Rb3KGa4H4 (Pm)

Rb3KGa4H4 was derived from KGaH (R-3m) by replacing 75% of the K by Rb in an ordered pattern.

We optimised the atoms and lattice with plane-wave r2SCAN in VASP, keeping the symmetry. For comparison we relaxed it with PBEsol (VASP) and the machine-learned potential SevenNet-l3i5+D3(BJ).

Computing times, on virtual CPUs of a shared Intel Xeon server
Method | k-points | One run
r2SCAN (VASP) | 5×4×3 | not given
r2SCAN (GPAW) | 5×4×3 | 3.2 min on 2 CPUs
PBEsol (VASP) | 5×4×3 | not given
HSE06 (VASP) | 3×2×2 | not given
SevenNet-l3i5+D3(BJ) | n/a | under 1 s on 1 CPU
One run is the wall time to compute the 12-atom cell from scratch, at fixed geometry with those k-points, plus any analysis of its bands, orbitals and charges, which differs between methods.

data_Rb3KGa4H4
_symmetry_space_group_name_H-M 'Pm'
_symmetry_Int_Tables_number 6
_cell_length_a 7.652
_cell_length_b 4.792
_cell_length_c 8.236
_cell_angle_alpha 90
_cell_angle_beta 110.83
_cell_angle_gamma 90
loop_
_atom_site_label
_atom_site_fract_x
_atom_site_fract_y
_atom_site_fract_z
H1 0.7309 0.5 0.7354
H2 0.7291 0 0.2508
H3 0.2666 0 0.7559
H4 0.2622 0.5 0.254
Rb1 0.3027 0.5 0.5999
Rb2 0.3008 0 0.1034
Rb3 0.6967 0 0.898
K1 0.7212 0.5 0.4061
Ga1 0.9724 0.5 0.8207
Ga2 0.971 0 0.3237
Ga3 0.0257 0 0.677
Ga4 0.0206 0.5 0.1751

Rb has 4 H at 2.75 to 3.08 Å; K has 3 H at 2.69 to 2.73 Å.

Property | Method and value
Formation energy (eV/atom) | r2SCAN gives −0.226, PBEsol gives −0.179, SevenNet-l3i5+D3(BJ) gives −0.232
Volume per atom (Å³) | r2SCAN gives 23.52, PBEsol gives 22.89, SevenNet-l3i5+D3(BJ) gives 22.58
Bulk modulus (GPa) | SevenNet-l3i5+D3(BJ) gives 31

It has no band gap in r2SCAN.

At 0 K, SevenNet-l3i5+D3(BJ) finds no imaginary vibration in a supercell of 24 atoms.